Crystal record: In4Al2PAs5 (P3m1)

The starting structure is that of InAs (P6_3mc), with 1/6 of the As replaced by P and 1/3 of the In replaced by Al in one ordered arrangement.

r2SCAN: meta-GGA DFT (our DFT code), gave the structure
HSE06: hybrid DFT (VASP), at the r2SCAN geometry

Computing times, on virtual CPUs of a shared AMD EPYC server
Method | k-points | One run
r2SCAN (our DFT code) | 7×7×1 | 51 s on 1 CPU
r2SCAN (VASP) | 7×7×1 | not given
r2SCAN+rVV10 (our DFT code) | 7×7×1 | 34 s on 1 CPU
mBEEF (VASP) | 7×7×1 | not given
Hartree-Fock (our DFT code) | 4×4×1 | 3.4 min on 1 CPU
HSE06 (VASP) | 4×4×1 | not given
One run is the wall time to compute the 12-atom cell from scratch, at fixed geometry with those k-points, plus any analysis of its bands, orbitals and charges, which differs between methods.

The formation energy's elemental references include orthorhombic P. For the thermal conductivity, force constants were fitted to randomly displaced supercells, with k-meshes of their own, for the phonons' Boltzmann equation with three-phonon, four-phonon and isotope scattering. The crystal is perfect, ordered and at its 0 K volume, and conduction and scattering by electrons are left out. With r2SCAN or PBEsol, half of about 90 measured crystals came within a fifth and nine in ten within a factor of 2, not counting the softest and most anharmonic, for which no value is given. A random alloy can conduct several times less than an ordered one, and tens of times less if its masses differ widely.

Property | Method and value
Band gap (eV) | r2SCAN gives 0.82, HSE06 gives 1.13
Formation energy (eV/atom) | r2SCAN gives −0.444
Volume per atom (Å³) | r2SCAN gives 26.08
Mean lattice thermal conductivity at 300 K (W/(m K)) | r2SCAN gives 18.7

In r2SCAN the gap is direct; the valence edge is mainly As p; the conduction edge is mainly In s and As s. Hartree-Fock typically makes a semiconductor's gap 5.9 eV too wide. Hartree-Fock in our DFT code disagrees on the band gap, giving 6.80 eV. PBEsol+D3(BJ) in the program VASP disagrees on the formation energy, giving −0.187 eV/atom.

At 0 K, r2SCAN finds no imaginary vibration at the zone centre.

The crystal is trigonal (P3m1). Its primitive cell in fractional coordinates:
a, b, c = 4.181, 4.181, 20.675 Å; α, β, γ = 90°, 90°, 120°
Al 0 0 0.1705
Al 0.6667 0.3333 0.6658
P 0 0 0.2855
As 0.6667 0.3333 0.1342
As 0 0 0.6298
As 0.6667 0.3333 0.4547
As 0 0 0.9591
As 0.6667 0.3333 0.7848
In 0.6667 0.3333 0.006
In 0 0 0.5016
In 0.6667 0.3333 0.3272
In 0 0 0.8318